Relaxed structures: Pd4Al3Ga3

The Ga and Al atoms of Pd4Al3Ga3 were arranged in different patterns on the sites that they share. All patterns used one cell of 20 atoms with 12 of these sites, and the atoms and the lattice relaxed.

Pd4Al3Ga3 (P2/c), relaxed in r2SCAN (VASP):
{"group": "P2/c", "cell": {"a": 5.187, "b": 8.448, "c": 7.307, "beta": 90.01}, "sites": [["Al", "2e", 0, 0.3755, 0.75], ["Al", "4g", 0.3539, 0.3764, 0.0824], ["Ga", "2e", 0, 0.1262, 0.25], ["Ga", "4g", 0.3619, 0.1283, 0.5837], ["Pd", "4g", 0.1516, 0.1276, 0.918], ["Pd", "4g", 0.1595, 0.378, 0.4155]]}

Pd4Al3Ga3 (P2/c), relaxed in PBEsol (VASP):
{"group": "P2/c", "cell": {"a": 5.17, "b": 8.423, "c": 7.284, "beta": 90.01}, "sites": [["Al", "2e", 0, 0.1248, 0.75], ["Al", "4g", 0.3544, 0.1241, 0.4178], ["Ga", "2e", 0, 0.3738, 0.25], ["Ga", "4g", 0.3616, 0.3723, 0.9163], ["Pd", "4g", 0.1507, 0.3729, 0.5822], ["Pd", "4g", 0.1578, 0.1222, 0.0844]]}

Pd4Al3Ga3 (Pc), relaxed in PBEsol (VASP):
{"group": "Pc", "cell": {"a": 5.185, "b": 8.408, "c": 7.273, "beta": 90.04}, "sites": [["Al", "2a", 0.3558, 0.1252, 0.8337], ["Al", "2a", 0.3566, 0.375, 0.3326], ["Al", "2a", 0.6468, 0.375, 0.6667], ["Ga", "2a", 0.0022, 0.1256, 0.5006], ["Ga", "2a", 0.6386, 0.1248, 0.1671], ["Ga", "2a", 0.9995, 0.3755, 0.9995], ["Pd", "2a", 0.1535, 0.1252, 0.1673], ["Pd", "2a", 0.1624, 0.3753, 0.6665], ["Pd", "2a", 0.8423, 0.3761, 0.3337], ["Pd", "2a", 0.8424, 0.1262, 0.8324]]}

Pd4Al3Ga3 (Pm), Pm order with 61% unlike pairs, relaxed in PBEsol (VASP):
{"group": "Pm", "cell": {"a": 5.178, "b": 8.41, "c": 7.276, "beta": 90.0}, "sites": [["Al", "1a", 0.0028, 0, 0.4994], ["Al", "1a", 0.3532, 0, 0.1677], ["Al", "1a", 0.6426, 0, 0.8312], ["Al", "1b", 0.6419, 0.5, 0.8337], ["Al", "2c", 0.644, 0.2488, 0.3338], ["Ga", "1b", 0.3617, 0.5, 0.167], ["Ga", "1b", 0.9953, 0.5, 0.5002], ["Ga", "2c", 0.3592, 0.249, 0.6662], ["Ga", "2c", 0.9996, 0.2493, 0.0004], ["Pd", "1a", 0.1548, 0, 0.8341], ["Pd", "1a", 0.8382, 0, 0.168], ["Pd", "1b", 0.1549, 0.5, 0.833], ["Pd", "1b", 0.8461, 0.5, 0.1672], ["Pd", "2c", 0.1563, 0.2483, 0.3327], ["Pd", "2c", 0.8452, 0.2488, 0.6662]]}

Pd4Al3Ga3 (Pm), Pm order with 50% unlike pairs, relaxed in r2SCAN (VASP):
{"group": "Pm", "cell": {"a": 5.194, "b": 8.441, "c": 7.302, "beta": 90.02}, "sites": [["Al", "1b", 0.3561, 0.5, 0.831], ["Al", "1b", 0.9989, 0.5, 0.5008], ["Al", "2c", 0.3535, 0.2512, 0.3342], ["Al", "2c", 0.6477, 0.2515, 0.6661], ["Ga", "1a", 0.3652, 0, 0.8307], ["Ga", "1a", 0.6362, 0, 0.1679], ["Ga", "1a", 0.9974, 0, 0.4999], ["Ga", "1b", 0.6371, 0.5, 0.1698], ["Ga", "2c", 0.0031, 0.2506, 0.9994], ["Pd", "1a", 0.1523, 0, 0.1686], ["Pd", "1a", 0.8495, 0, 0.8309], ["Pd", "1b", 0.1525, 0.5, 0.1678], ["Pd", "1b", 0.8408, 0.5, 0.8311], ["Pd", "2c", 0.1624, 0.2525, 0.6654], ["Pd", "2c", 0.8402, 0.2509, 0.3356]]}

Pd4Al3Ga3 (Pm), Pm order with 50% unlike pairs, relaxed in PBEsol (VASP):
{"group": "Pm", "cell": {"a": 5.178, "b": 8.417, "c": 7.276, "beta": 90.01}, "sites": [["Al", "1a", 0.0015, 0, 0.5006], ["Al", "1a", 0.6438, 0, 0.8316], ["Al", "2c", 0.3529, 0.249, 0.6664], ["Al", "2c", 0.6457, 0.249, 0.3337], ["Ga", "1a", 0.3622, 0, 0.1697], ["Ga", "1b", 0.0022, 0.5, 0.4999], ["Ga", "1b", 0.3628, 0.5, 0.1677], ["Ga", "1b", 0.6356, 0.5, 0.8312], ["Ga", "2c", 0.998, 0.2494, 0.9995], ["Pd", "1a", 0.1577, 0, 0.8314], ["Pd", "1a", 0.8483, 0, 0.1677], ["Pd", "1b", 0.1497, 0.5, 0.8314], ["Pd", "1b", 0.8483, 0.5, 0.1682], ["Pd", "2c", 0.1578, 0.2492, 0.3352], ["Pd", "2c", 0.8395, 0.2478, 0.6655]]}
